Relaxed structures: Hf2PtS6

A uniaxial stress strained Hf2PtS6 along [11-20]. Positive strain is tensile. The atoms and the rest of the lattice relaxed, so that the only stress is the imposed one.

Hf2PtS6 (P-3m1), relaxed in HSE06+D3 (VASP):
{"group": "P-3m1", "cell": {"a": 3.58, "c": 17.305}, "sites": [["Hf", "2c", 0, 0, 0.3253], ["Pt", "1a", 0, 0, 0], ["S", "2d", "1/3", "2/3", 0.0684], ["S", "2d", "1/3", "2/3", 0.409], ["S", "2d", "1/3", "2/3", 0.7585]]}

Hf2PtS6 (P-3m1), -2% uniaxial strain along [11-20], relaxed in HSE06+D3 (VASP):
{"group": "C2/m", "cell": {"a": 6.227, "b": 3.509, "c": 17.395, "beta": 90.5}, "sites": [["Hf", "4i", 0.0011, 0, 0.6743], ["Pt", "2a", 0, 0, 0], ["S", "4i", 0.1653, 0.5, 0.2417], ["S", "4i", 0.1674, 0.5, 0.931], ["S", "4i", 0.1676, 0.5, 0.5903]]}

Hf2PtS6 (P-3m1), -2% uniaxial strain along [11-20], relaxed in rVV10 (our DFT code):
{"group": "C2/m", "cell": {"a": 6.342, "b": 3.573, "c": 16.995, "beta": 90.51}, "sites": [["Hf", "4i", 0.0007, 0, 0.6732], ["Pt", "2a", 0, 0, 0], ["S", "4i", 0.1655, 0.5, 0.2398], ["S", "4i", 0.1672, 0.5, 0.9267], ["S", "4i", 0.1673, 0.5, 0.5863]]}

Hf2PtS6 (P-3m1), -2% uniaxial strain along [11-20], relaxed in r2SCAN+D3(BJ) (our DFT code):
{"group": "C2/m", "cell": {"a": 6.254, "b": 3.524, "c": 17.063, "beta": 90.51}, "sites": [["Hf", "4i", 0.0009, 0, 0.6734], ["Pt", "2a", 0, 0, 0], ["S", "4i", 0.1654, 0.5, 0.2408], ["S", "4i", 0.1673, 0.5, 0.9287], ["S", "4i", 0.1674, 0.5, 0.5876]]}

Hf2PtS6 (P-3m1), -1% uniaxial strain along [11-20], relaxed in HSE06+D3 (VASP):
{"group": "C2/m", "cell": {"a": 6.214, "b": 3.545, "c": 17.352, "beta": 90.26}, "sites": [["Hf", "4i", 0.0006, 0, 0.6745], ["Pt", "2a", 0, 0, 0], ["S", "4i", 0.1659, 0.5, 0.2416], ["S", "4i", 0.167, 0.5, 0.9313], ["S", "4i", 0.1671, 0.5, 0.5906]]}

Hf2PtS6 (P-3m1), -1% uniaxial strain along [11-20], relaxed in rVV10 (our DFT code):
{"group": "C2/m", "cell": {"a": 6.329, "b": 3.61, "c": 16.949, "beta": 90.26}, "sites": [["Hf", "4i", 0.0002, 0, 0.6734], ["Pt", "2a", 0, 0, 0], ["S", "4i", 0.1662, 0.5, 0.2397], ["S", "4i", 0.1668, 0.5, 0.5866], ["S", "4i", 0.1669, 0.5, 0.927]]}

Hf2PtS6 (P-3m1), -1% uniaxial strain along [11-20], relaxed in r2SCAN+D3(BJ) (our DFT code):
{"group": "C2/m", "cell": {"a": 6.241, "b": 3.56, "c": 17.019, "beta": 90.26}, "sites": [["Hf", "4i", 0.0003, 0, 0.6735], ["Pt", "2a", 0, 0, 0], ["S", "4i", 0.1662, 0.5, 0.2408], ["S", "4i", 0.1669, 0.5, 0.5879], ["S", "4i", 0.1669, 0.5, 0.929]]}

Hf2PtS6 (P-3m1), +1% uniaxial strain along [11-20], relaxed in HSE06+D3 (VASP):
{"group": "C2/m", "cell": {"a": 6.189, "b": 3.616, "c": 17.266, "beta": 90.27}, "sites": [["Hf", "4i", 0.0002, 0, 0.3251], ["Pt", "2a", 0, 0, 0], ["S", "4i", 0.1664, 0.5, 0.0681], ["S", "4i", 0.1668, 0.5, 0.7585], ["S", "4i", 0.167, 0.5, 0.4087]]}

Hf2PtS6 (P-3m1), +1% uniaxial strain along [11-20], relaxed in rVV10 (our DFT code):
{"group": "C2/m", "cell": {"a": 6.302, "b": 3.683, "c": 16.848, "beta": 90.26}, "sites": [["Hf", "4i", 0.0005, 0, 0.6737], ["Pt", "2a", 0, 0, 0], ["S", "4i", 0.1663, 0.5, 0.4128], ["S", "4i", 0.1665, 0.5, 0.0726], ["S", "4i", 0.1674, 0.5, 0.7604]]}

Hf2PtS6 (P-3m1), +1% uniaxial strain along [11-20], relaxed in r2SCAN+D3(BJ) (our DFT code):
{"group": "C2/m", "cell": {"a": 6.215, "b": 3.632, "c": 16.929, "beta": 90.27}, "sites": [["Hf", "4i", 0.0002, 0, 0.6739], ["Pt", "2a", 0, 0, 0], ["S", "4i", 0.1665, 0.5, 0.0705], ["S", "4i", 0.1666, 0.5, 0.4114], ["S", "4i", 0.1671, 0.5, 0.7593]]}

Hf2PtS6 (P-3m1), +2% uniaxial strain along [11-20], relaxed in HSE06+D3 (VASP):
{"group": "C2/m", "cell": {"a": 6.176, "b": 3.652, "c": 17.221, "beta": 90.54}, "sites": [["Hf", "4i", 0.0005, 0, 0.6751], ["Pt", "2a", 0, 0, 0], ["S", "4i", 0.1662, 0.5, 0.0679], ["S", "4i", 0.1665, 0.5, 0.4083], ["S", "4i", 0.1677, 0.5, 0.7585]]}

Hf2PtS6 (P-3m1), +2% uniaxial strain along [11-20], relaxed in rVV10 (our DFT code):
{"group": "C2/m", "cell": {"a": 6.288, "b": 3.719, "c": 16.798, "beta": 90.54}, "sites": [["Hf", "4i", 0.0008, 0, 0.6739], ["Pt", "2a", 0, 0, 0], ["S", "4i", 0.1661, 0.5, 0.4125], ["S", "4i", 0.1664, 0.5, 0.0724], ["S", "4i", 0.1681, 0.5, 0.7604]]}

Hf2PtS6 (P-3m1), +2% uniaxial strain along [11-20], relaxed in r2SCAN+D3(BJ) (our DFT code):
{"group": "C2/m", "cell": {"a": 6.202, "b": 3.668, "c": 16.883, "beta": 90.55}, "sites": [["Hf", "4i", 0.0007, 0, 0.6741], ["Pt", "2a", 0, 0, 0], ["S", "4i", 0.1663, 0.5, 0.4111], ["S", "4i", 0.1663, 0.5, 0.0702], ["S", "4i", 0.1679, 0.5, 0.7593]]}

Hf2PtS6 (P-3m1), +2% uniaxial strain along [11-20], other dimensions held, relaxed in HSE06+D3 (VASP):
{"group": "C2/m", "cell": {"a": 6.201, "b": 3.652, "c": 17.311, "beta": 90.0}, "sites": [["Hf", "4i", 0.0016, 0, 0.3248], ["Pt", "2a", 0, 0, 0], ["S", "4i", 0.1636, 0.5, 0.5924], ["S", "4i", 0.1649, 0.5, 0.9327], ["S", "4i", 0.167, 0.5, 0.2419]]}

Hf2PtS6 (P-3m1), +2% uniaxial strain along [11-20], other dimensions held, relaxed in rVV10 (our DFT code):
{"group": "C2/m", "cell": {"a": 6.315, "b": 3.719, "c": 16.898, "beta": 90.0}, "sites": [["Hf", "4i", 0.0015, 0, 0.3261], ["Pt", "2a", 0, 0, 0], ["S", "4i", 0.1637, 0.5, 0.5882], ["S", "4i", 0.1651, 0.5, 0.9282], ["S", "4i", 0.1669, 0.5, 0.2402]]}

Hf2PtS6 (P-3m1), +2% uniaxial strain along [11-20], other dimensions held, relaxed in r2SCAN+D3(BJ) (our DFT code):
{"group": "C2/m", "cell": {"a": 6.228, "b": 3.668, "c": 16.975, "beta": 90.0}, "sites": [["Hf", "4i", 0.0015, 0, 0.3259], ["Pt", "2a", 0, 0, 0], ["S", "4i", 0.1637, 0.5, 0.5896], ["S", "4i", 0.165, 0.5, 0.9303], ["S", "4i", 0.1669, 0.5, 0.2412]]}
